Computed properties of In2Al5GaTe4S4 (Cm)

This crystal was modelled from InGa3Te2S2 (P3m1; itself made from GaTe by substitution) by replacing 83.3% of the Ga by Al in an ordered pattern.

How was it computed?
The geometry is from HSE06+D3 (VASP, 450 eV cutoff) under symmetry constraints. Values from r2SCAN+D3(BJ) (our DFT code) follow a separate relaxation.

Computing times, on virtual CPUs of a shared AMD EPYC server
Method | k-points | One run
HSE06+D3 (VASP) | 3×3×3 | not given
r2SCAN+D3(BJ) (our DFT code) | 7×7×7 | 3.6 min on 4 CPUs
LC-ωPBE+SOC (our DFT code) | 4×4×4 | 16 min on 16 CPUs
G0W0@r2SCAN (VASP) | 3×3×3 | not given
One run is the wall time to compute the 16-atom cell from scratch, at fixed geometry with those k-points, plus any analysis of its bands, orbitals and charges, which differs between methods. Semilocal runs correct the energies, forces and stresses of HSE06+D3 (VASP) for a coarse k-mesh, and a single run's time leaves them out.

Spin-orbit coupling is left out of the properties listed below, though the crystal holds Te. The formation energy's elemental references include the S8 molecule. HSE06+D3 (VASP): In tests on layered crystals, this functional mostly had a layer's own lattice within 1%, but put the layers 2 to 3% too far apart. The HSE06+D3 k-mesh is coarse, which can put its gap about 0.1 eV off.

Where are the atoms?
The crystal is monoclinic (Cm). Its primitive cell in extended XYZ format, in Å:
16
Lattice="-3.8718 0 0 0 6.7055 0.0005 -1.9359 -3.3538 -16.8472" pbc="T T T"
S -1.936 5.575 -1.682
S -3.872 2.248 -1.689
S -3.872 -2.237 -15.25
S -1.936 1.115 -15.248
Al -1.936 -1.122 -14.378
Al -3.872 2.234 -14.378
Al -3.872 4.49 -5.094
Al -1.936 1.099 -5.186
Al -3.872 4.464 -2.532
Ga -1.936 1.133 -2.679
In -1.936 -1.12 -11.726
In -3.872 2.233 -11.727
Te -3.872 4.468 -10.113
Te -1.936 1.116 -10.114
Te -1.936 -1.137 -6.499
Te -3.872 2.255 -6.478

What is known of its stability?
At 0 K, the machine-learned potential PET-OMAD-S+D3(BJ) finds a vibration that is very soft or unstable. Its HSE06+D3 energy of mixing from InGa3Te2S2 and InAl3Te2S2 in the P3m1 structure is +3 meV/atom.

What does the calculation predict?
Method | Band gap (eV) | Formation energy (eV/atom) | Volume per atom (Å³)
HSE06+D3 | 0.63 | n/a | 27.34
r2SCAN+D3(BJ) | 0.28 | −0.605 | 26.98

LC-ωPBE typically makes a semiconductor's gap 4.5 eV too wide. The hybrid LC-ωPBE+SOC in our DFT code disagrees on the band gap, giving 4.31 eV. rVV10 in our DFT code disagrees on the band gap, giving 0.00 eV.